Relaxed structures: Zr2Ta2SiGe

Biaxial strain was applied to Zr2Ta2SiGe in the (001) plane. Positive strain is tensile. Indices refer to the conventional cell of the ordered crystal (Imma). On the tetragonal axes of the simpler crystal in which Ge and Si aren't told apart, (001) is of the type {001}. The atoms and the rest of the lattice relaxed, so that the only stress is the imposed one.

Zr2Ta2SiGe (Imma), relaxed in r2SCAN:
{"group": "Imma", "cell": {"a": 5.431, "b": 5.432, "c": 14.954}, "sites": [["Ge", "4e", 0, 0.25, 0.8815], ["Si", "4e", 0, 0.25, 0.3794], ["Ta", "8g", 0.25, 0.0016, 0.25], ["Zr", "4e", 0, 0.25, 0.0702], ["Zr", "4e", 0, 0.25, 0.5685]]}

Zr2Ta2SiGe (Imma), relaxed in PBEsol:
{"group": "Imma", "cell": {"a": 5.39, "b": 5.391, "c": 14.851}, "sites": [["Ge", "4e", 0, 0.25, 0.3823], ["Si", "4e", 0, 0.25, 0.8803], ["Ta", "8g", 0.25, 0.0015, 0.75], ["Zr", "4e", 0, 0.25, 0.0684], ["Zr", "4e", 0, 0.25, 0.5701]]}

Zr2Ta2SiGe (Imma), relaxed in r2SCAN+SOC:
{"group": "Imma", "cell": {"a": 5.433, "b": 5.434, "c": 14.942}, "sites": [["Ge", "4e", 0, 0.25, 0.3815], ["Si", "4e", 0, 0.25, 0.8793], ["Ta", "8g", 0.25, 0.0016, 0.75], ["Zr", "4e", 0, 0.25, 0.0686], ["Zr", "4e", 0, 0.25, 0.5703]]}

Zr2Ta2SiGe (Imma), relaxed in HSE06:
{"group": "Imma", "cell": {"a": 5.422, "b": 5.423, "c": 14.926}, "sites": [["Ge", "4e", 0, 0.25, 0.3813], ["Si", "4e", 0, 0.25, 0.8793], ["Ta", "8g", 0.25, 0.0016, 0.75], ["Zr", "4e", 0, 0.25, 0.0681], ["Zr", "4e", 0, 0.25, 0.5698]]}

Zr2Ta2SiGe (Imma), -1% biaxial strain in the (001) plane, relaxed in r2SCAN:
{"group": "Imma", "cell": {"a": 5.377, "b": 5.378, "c": 15.025}, "sites": [["Ge", "4e", 0, 0.25, 0.3816], ["Si", "4e", 0, 0.25, 0.8795], ["Ta", "8g", 0.25, 0.0015, 0.75], ["Zr", "4e", 0, 0.25, 0.0679], ["Zr", "4e", 0, 0.25, 0.5697]]}

Zr2Ta2SiGe (Imma), -1% biaxial strain in the (001) plane, relaxed in PBEsol:
{"group": "Imma", "cell": {"a": 5.336, "b": 5.337, "c": 14.922}, "sites": [["Ge", "4e", 0, 0.25, 0.3824], ["Si", "4e", 0, 0.25, 0.8805], ["Ta", "8g", 0.25, 0.0014, 0.75], ["Zr", "4e", 0, 0.25, 0.0678], ["Zr", "4e", 0, 0.25, 0.5695]]}

Zr2Ta2SiGe (Imma), -1% biaxial strain in the (001) plane, relaxed in r2SCAN+SOC:
{"group": "Imma", "cell": {"a": 5.378, "b": 5.379, "c": 15.013}, "sites": [["Ge", "4e", 0, 0.25, 0.3815], ["Si", "4e", 0, 0.25, 0.8794], ["Ta", "8g", 0.25, 0.0015, 0.75], ["Zr", "4e", 0, 0.25, 0.068], ["Zr", "4e", 0, 0.25, 0.5697]]}

Zr2Ta2SiGe (Imma), +1% biaxial strain in the (001) plane, relaxed in r2SCAN:
{"group": "Imma", "cell": {"a": 5.486, "b": 5.487, "c": 14.883}, "sites": [["Ge", "4e", 0, 0.25, 0.1186], ["Si", "4e", 0, 0.25, 0.6208], ["Ta", "8g", 0.25, 0.0017, 0.75], ["Zr", "4e", 0, 0.25, 0.4309], ["Zr", "4e", 0, 0.25, 0.9292]]}

Zr2Ta2SiGe (Imma), +1% biaxial strain in the (001) plane, relaxed in PBEsol:
{"group": "Imma", "cell": {"a": 5.444, "b": 5.445, "c": 14.78}, "sites": [["Ge", "4e", 0, 0.25, 0.1178], ["Si", "4e", 0, 0.25, 0.6199], ["Ta", "8g", 0.25, 0.0016, 0.75], ["Zr", "4e", 0, 0.25, 0.431], ["Zr", "4e", 0, 0.25, 0.9293]]}

Zr2Ta2SiGe (Imma), +1% biaxial strain in the (001) plane, relaxed in r2SCAN+SOC:
{"group": "Imma", "cell": {"a": 5.487, "b": 5.488, "c": 14.871}, "sites": [["Ge", "4e", 0, 0.25, 0.8814], ["Si", "4e", 0, 0.25, 0.3792], ["Ta", "8g", 0.25, 0.0017, 0.25], ["Zr", "4e", 0, 0.25, 0.0709], ["Zr", "4e", 0, 0.25, 0.5691]]}

Zr2Ta2SiGe (Imma), +2% biaxial strain in the (001) plane, relaxed in r2SCAN:
{"group": "Imma", "cell": {"a": 5.54, "b": 5.541, "c": 14.812}, "sites": [["Ge", "4e", 0, 0.25, 0.3813], ["Si", "4e", 0, 0.25, 0.8791], ["Ta", "8g", 0.25, 0.0019, 0.75], ["Zr", "4e", 0, 0.25, 0.0697], ["Zr", "4e", 0, 0.25, 0.5713]]}

Zr2Ta2SiGe (Imma), +2% biaxial strain in the (001) plane, relaxed in PBEsol:
{"group": "Imma", "cell": {"a": 5.498, "b": 5.498, "c": 14.709}, "sites": [["Ge", "4e", 0, 0.25, 0.118], ["Si", "4e", 0, 0.25, 0.6201], ["Ta", "8g", 0.25, 0.0017, 0.75], ["Zr", "4e", 0, 0.25, 0.4303], ["Zr", "4e", 0, 0.25, 0.9287]]}

Zr2Ta2SiGe (Imma), +2% biaxial strain in the (001) plane, relaxed in r2SCAN+SOC:
{"group": "Imma", "cell": {"a": 5.541, "b": 5.542, "c": 14.799}, "sites": [["Ge", "4e", 0, 0.25, 0.8812], ["Si", "4e", 0, 0.25, 0.379], ["Ta", "8g", 0.25, 0.0018, 0.25], ["Zr", "4e", 0, 0.25, 0.0715], ["Zr", "4e", 0, 0.25, 0.5698]]}

Zr2Ta2SiGe (Imma), +2% biaxial strain in the (001) plane, relaxed in HSE06:
{"group": "Imma", "cell": {"a": 5.53, "b": 5.531, "c": 14.789}, "sites": [["Ge", "4e", 0, 0.25, 0.1189], ["Si", "4e", 0, 0.25, 0.621], ["Ta", "8g", 0.25, 0.0018, 0.75], ["Zr", "4e", 0, 0.25, 0.4308], ["Zr", "4e", 0, 0.25, 0.9291]]}

Zr2Ta2SiGe (Imma), +2% biaxial strain in the (001) plane, other dimensions held, relaxed in r2SCAN:
{"group": "Imma", "cell": {"a": 5.54, "b": 5.541, "c": 14.953}, "sites": [["Ge", "4e", 0, 0.25, 0.3811], ["Si", "4e", 0, 0.25, 0.8788], ["Ta", "8g", 0.25, 0.0018, 0.75], ["Zr", "4e", 0, 0.25, 0.0694], ["Zr", "4e", 0, 0.25, 0.5711]]}

Zr2Ta2SiGe (Imma), +2% biaxial strain in the (001) plane, other dimensions held, relaxed in PBEsol:
{"group": "Imma", "cell": {"a": 5.498, "b": 5.498, "c": 14.851}, "sites": [["Ge", "4e", 0, 0.25, 0.3818], ["Si", "4e", 0, 0.25, 0.8796], ["Ta", "8g", 0.25, 0.0017, 0.75], ["Zr", "4e", 0, 0.25, 0.0694], ["Zr", "4e", 0, 0.25, 0.5711]]}

Zr2Ta2SiGe (Imma), +2% biaxial strain in the (001) plane, other dimensions held, relaxed in r2SCAN+SOC:
{"group": "Imma", "cell": {"a": 5.541, "b": 5.542, "c": 14.942}, "sites": [["Ge", "4e", 0, 0.25, 0.619], ["Si", "4e", 0, 0.25, 0.1213], ["Ta", "8g", 0.25, 0.0018, 0.25], ["Zr", "4e", 0, 0.25, 0.4288], ["Zr", "4e", 0, 0.25, 0.9305]]}
